RbTaF6 (R-3m)

The starting structure is a calculated one from the Alexandria database (agm003770213).

Structure relaxed by HSE06 in the program VASP. Also run on that structure: RPA@r2SCAN (VASP). Relaxed separately: r2SCAN (VASP).

Computing times, on virtual CPUs of a shared Intel Xeon server
Method | k-points | One run
HSE06 (VASP) | 3×3×3 | 7.6 min on 6 CPUs
r2SCAN (VASP) | 6×6×6 | 5.2 min on 2 CPUs
OFR2 (VASP) | 6×6×6 | 2.3 min on 2 CPUs
r2SCAN+rVV10 (VASP) | 6×6×6 | 10 min on 2 CPUs
DD-r2SCANH (VASP) | 3×3×3 | 5.6 min on 4 CPUs
RPA@r2SCAN (VASP) | n/a | 81 min on 16 CPUs
HSE06+BSE (VASP) | 4×4×4 | 6.8 min on 16 CPUs
One run is the wall time to compute the 8-atom cell from scratch, at fixed geometry with those k-points, plus any analysis of its bands, orbitals and charges, which differs between methods. One run of DD-r2SCANH (VASP) leaves out the run for its permittivity. Semilocal runs correct the energies, forces and stresses of HSE06 (VASP) for a coarse k-mesh, and a single run's time leaves them out. The time of a method with +BSE in its name includes its semilocal bands and screening, but not the run whose gap it borrows. The RPA's time for a cell covers about twenty starts of its program, on the primitive cell and several k-meshes, which count as one run.

A machine-learned potential finds that this structure, once disturbed, distorts and gains at least 35 meV per atom. The RPA's numerical error is about 5 meV per atom in a crystal with a clear gap and 15 in one without, or at times three times that, so it doesn't resolve smaller differences. Optical values are for the mean permittivity over polarisations, from direct transitions, broadened by 0.1 eV or more, and lack excitons, local fields and phonons. They have a k-mesh of their own (10×10×10), which can leave them a few per cent off. For HSE06 they come from its own bands, often on a coarser mesh. The onset of absorption is not the band gap. In tests on known crystals, it was typically 23% too low in PBEsol and 8% too low in r2SCAN, but 9% too high with the hybrid HSE06. In tests on transparent crystals, the index at 589 nm was typically 11% too high in PBEsol and 6% too high in r2SCAN, and 3 or 4% off with the hybrid HSE06. The HSE06 k-mesh is coarse, which can put its gap about 0.05 eV off.

The crystal is trigonal (R-3m). Its primitive cell in extended XYZ format, in Å:
8
Lattice="2.8528 1.647 5.3443 -2.8528 1.647 5.3443 0 -3.2941 5.3443" pbc="T T T"
F 1.339 -0.773 6.903
F -1.339 0.773 9.13
F 0 1.547 6.903
F 0 -1.547 9.13
F -1.339 -0.773 6.903
F 1.339 0.773 9.13
Rb 0 0 0
Ta 0 0 8.016

At 0 K, the machine-learned potential PET-MAD-S 1.6 finds it unstable, with imaginary vibration at the zone centre (down to 79i cm⁻¹).

Property | Method and value
Band gap (eV) | HSE06 gives 8.53, r2SCAN gives 6.90
Formation energy (eV/atom) | HSE06 gives −3.351, r2SCAN gives −3.466, RPA@r2SCAN gives −3.312
Volume per atom (Å³) | HSE06 gives 18.83, r2SCAN gives 17.35
Onset of strong absorption (10 per μm), in eV | HSE06 gives 8.80, r2SCAN gives 7.16
Reflectance at 589 nm (%) | HSE06 gives 3.0, r2SCAN gives 4.2
Refractive index at 589 nm | HSE06 gives 1.42, r2SCAN gives 1.51

In HSE06 the gap is nearly direct. The hybrid DD-r2SCANH in the program VASP disagrees on the band gap, giving 12.47 eV. Excitons were added by the Bethe-Salpeter equation (HSE06+BSE, in VASP), on PBEsol bands moved rigidly to the gap of HSE06. In tests, such excitons' binding energies lay up to 35% above those of published calculations. The ions are held still. In a polar crystal their screening weakens the real binding, at times severalfold if it is well under 1 eV. The equation's k-mesh and limited bands can put its refractive index 5% off, or 10% near the absorption edge. HSE06's gap is often 1 to 3 eV too narrow in a wide-gap crystal, and about 1 eV in a thin film, which puts the excitons too low by as much, and an index up to 15% too high. In HSE06+BSE, the lowest direct exciton's binding energy is 4.27 eV, the lowest bright exciton's energy is 4.74 eV and the mean refractive index at 589 nm is 1.50. The binding energy counts from the smallest direct gap, and that exciton is dark or weak.

A sample of this composition has been made, with a cell that fits R-3 (quoted by Mazej et al., 2007).